Relaxed structures: MoSSe

The amount of I in strained MoSSe was varied, by putting it in place of one Se atom in cells of 24 and 12 atoms. In each cell the atoms and the lattice normal to the strained plane relaxed.

I substituting for Se in MoSSe (P63mc), under +1.5% of biaxial strain in the (0001) plane, 12.5% I, relaxed in PBE+D3(BJ) (VASP):
{"group": "P3m1", "cell": {"a": 6.52, "c": 12.421}, "sites": [["I", "1a", 0, 0, 0.4027], ["Mo", "1a", 0, 0, 0.7462], ["Mo", "1c", "2/3", "1/3", 0.2415], ["Mo", "3d", 0.1699, 0.3398, 0.2408], ["Mo", "3d", 0.5001, 0.0003, 0.7467], ["S", "1a", 0, 0, 0.1228], ["S", "1c", "2/3", "1/3", 0.6243], ["S", "3d", 0.0011, 0.5006, 0.1186], ["S", "3d", 0.1674, 0.3348, 0.6248], ["Se", "1c", "2/3", "1/3", 0.8834], ["Se", "3d", 0.1665, 0.3329, 0.8833], ["Se", "3d", 0.5003, 0.0006, 0.3788]]}

I substituting for Se in MoSSe (P63mc), under +1.5% of biaxial strain in the (0001) plane, 25% I, relaxed in PBE+D3(BJ) (VASP):
12
Lattice="-3.2598 0 0 1.6299 2.823 0 0 0 -25.1516" pbc="T T T"
Se -1.63 0.941 -23.533
Mo 0 1.882 -21.835
S -1.63 0.941 -20.323
Se 0 1.882 -17.391
Mo -1.63 0.941 -15.693
S 0 1.882 -14.181
Se -1.63 0.941 -11.251
Mo 0 1.882 -9.552
S -1.63 0.941 -8.038
I 0 1.882 -4.945
Mo -1.63 0.941 -2.827
S 0 1.882 -1.34
